Crystal record: Sr2Mg2Ag4AlIn3 (Cm)

This crystal was derived from SrMgAg2In2 (P-3m1) by replacing 25% of the In by Al in an ordered pattern.

Our DFT code relaxed the cell in r2SCAN, with our DFT code's soft PAW datasets, plane waves to 500 eV, Gaussian smearing of 0.1 eV. A copy was also relaxed with PBEsol (our DFT code), the machine-learned potential PET-MAD-S 1.6 and SOGGA (VASP).

Computing times, on virtual CPUs of a shared AMD EPYC server
Method | k-points | One run
r2SCAN (our DFT code) | 7×7×7 | 3.6 min on 2 CPUs
PBEsol (our DFT code) | 7×7×7 | 2 min on 2 CPUs
SOGGA (VASP) | 7×7×7 | not given
r2SCAN+D4 (our DFT code) | 7×7×7 | 1.7 min on 2 CPUs
HSE06 (our DFT code) | 7×7×7 | 1.9 min on 16 CPUs
PET-MAD-S 1.6 | n/a | under 1 s on 1 CPU
One run is the wall time to compute the 12-atom cell from scratch, at fixed geometry with those k-points, plus any analysis of its bands, orbitals and charges, which differs between methods.

SOGGA is a GGA for solids, which keeps the gradient expansion to second order. The density of states is a broadened average over interpolated bands, and can be 20% or more from the value at the Fermi level itself.

The crystal is monoclinic, Cm (No. 8), with a = 17.298 Å, b = 4.699 Å, c = 8.126 Å, β = 118.0°. Its sites are Mg 2a (0.7479, 0, 0.747), 2a (0.2485, 0, 0.250); Sr 2a (0.0015, 0, 0.007), 2a (0.5030, 0, 0.499); Ag 2a (0.3325, 0, 0.666), 2a (0.8369, 0, 0.171), 2a (0.6587, 0, 0.339), 2a (0.1591, 0, 0.811); Al 2a (0.1538, 0, 0.483); In 2a (0.6457, 0, 0.981), 2a (0.8575, 0, 0.525), 2a (0.3548, 0, 0.022).

Property | r2SCAN | PBEsol | PET-MAD-S 1.6 | SOGGA
Formation energy (eV/atom) | −0.302 | −0.284 | −0.308 | −0.256
Volume per atom (Å³) | 24.31 | 23.56 | 24.09 | 23.36
Bulk modulus (GPa) | n/a | 52 | 48 | n/a
Density of states within 0.4 eV of E_F (states/eV per atom) | 0.38 | 0.42 | n/a | 0.42
Shear modulus (GPa) | n/a | 24 | 21 | n/a
Debye temperature from elasticity (K) | n/a | 232 | 215 | n/a

It has no band gap in r2SCAN. It has none in HSE06 either.

At 0 K, r2SCAN finds no imaginary vibration at the zone centre.